Crystal record: Li2GaInO4 (C2221)

This crystal was built from Li2GaAlO4 (C2221; itself made from LiAlO2 by substitution) by replacing Al by In.

The geometry is from PBE (Quantum ESPRESSO, 50 Ry cutoff) under symmetry constraints. Single-point runs followed with the hybrid HSE06 (VASP) and mBJ (VASP). Values from the machine-learned potential SevenNet-l3i5 follow a separate relaxation.

Computing times, on virtual CPUs of a shared server
Method | k-points | One run
PBE (Quantum ESPRESSO) | 5×5×4 | 3.2 min on 8 CPUs
mBJ (VASP) | 5×5×4 | not given
HSE06 (VASP) | 3×3×2 | not given
SevenNet-l3i5 | n/a | 1.2 s on 1 CPU
One run is the wall time to compute the 16-atom cell from scratch, at fixed geometry with those k-points, plus any analysis of its bands, orbitals and charges, which differs between methods.

The crystal is orthorhombic, C2221 (No. 20), with a = 7.745 Å, b = 8.018 Å, c = 6.554 Å. Its sites are Li 4b (0, 0.691, 1/4), 4a (0.178, 0, 0); O 8c (0.307, 0.008, 0.263), 8c (0.012, 0.177, 0.505); In 4b (0, 0.325, 1/4); Ga 4a (0.828, 0, 0). Li has 4 O at 1.92 to 2.10 Å; In has 4 O at 2.05 to 2.09 Å; Ga has 4 O at 1.87 to 1.88 Å.

At 0 K, SevenNet-l3i5 finds no imaginary vibration at the zone centre.

Band gap (eV): PBE gives 2.33, HSE06 gives 3.87, mBJ gives 4.28
Formation energy (eV/atom): PBE gives −1.843, SevenNet-l3i5 gives −1.848
Volume per atom (Å³): PBE gives 12.72, SevenNet-l3i5 gives 12.87
Bulk modulus (GPa): SevenNet-l3i5 gives 71
Harmonic-mean electron mass (m_e): PBE gives 0.383, mBJ gives 0.514
Harmonic-mean hole mass (m_e): PBE gives 1.39, mBJ gives 2.07

In PBE the gap is direct; the valence edge is mainly O p.